Orthorhombic In2SbPS6 from first principles

This crystal was modelled from InSbS3 (Pnma) by replacing 50% of the Sb by Bi in an ordered pattern, then replacing Bi by P.

Method
We optimised the atoms and lattice with plane-wave PBEsol in our DFT code, keeping the symmetry. We then ran the hybrid HSE06 (VASP) on the result.

Computing times, on virtual CPUs of a shared AMD EPYC server
Method | k-points | One run
PBEsol (our DFT code) | 3×6×2 | 57 s on 1 CPU
r2SCAN (our DFT code) | 3×6×2 | 73 s on 1 CPU
HSE06 (VASP) | 2×3×1 | not given
One run is the wall time to compute the 20-atom cell from scratch, at fixed geometry with those k-points, plus any analysis of its bands, orbitals and charges, which differs between methods.

An atom moved by 1.0 Å as the cell relaxed, so its bonds may not be those that it was built with. A machine-learned potential finds that this structure, once disturbed, distorts and gains at least 26 meV per atom. Spin-orbit coupling is left out of the properties listed below, though the crystal holds Sb. The formation energy's elemental references include orthorhombic P and the S8 molecule.

Structure
data_In2SbPS6
_symmetry_space_group_name_H-M 'Pmn21'
_symmetry_Int_Tables_number 31
_cell_length_a 3.733
_cell_length_b 8.974
_cell_length_c 13.647
_cell_angle_alpha 90
_cell_angle_beta 90
_cell_angle_gamma 90
loop_
_atom_site_label
_atom_site_fract_x
_atom_site_fract_y
_atom_site_fract_z
S1 0 0.8237 0.0995
S2 0 0.2254 0.3663
S3 0 0.8592 0.5151
S4 0 0.4542 0.9857
S5 0 0.1608 0.8152
S6 0 0.512 0.7079
In1 0 0.9365 0.9303
In2 0 0.3495 0.5443
P1 0 0.7223 0.3893
Sb1 0 0.3146 0.1465

Stability
At 0 K, PBEsol finds it unstable, with imaginary vibration at the zone centre (down to 164i cm⁻¹).

Properties
Property | PBEsol | HSE06
Band gap (eV) | 1.02 | 1.75
Formation energy (eV/atom) | −0.378 | n/a
Volume per atom (Å³) | 22.86 | n/a
Harmonic-mean electron mass (m_e) | 0.425 | n/a

In PBEsol the gap is indirect; the valence edge is mainly S p; the conduction edge is mainly P p and S p. r2SCAN in our DFT code disagrees on the harmonic-mean electron mass, giving 0.564 m_e.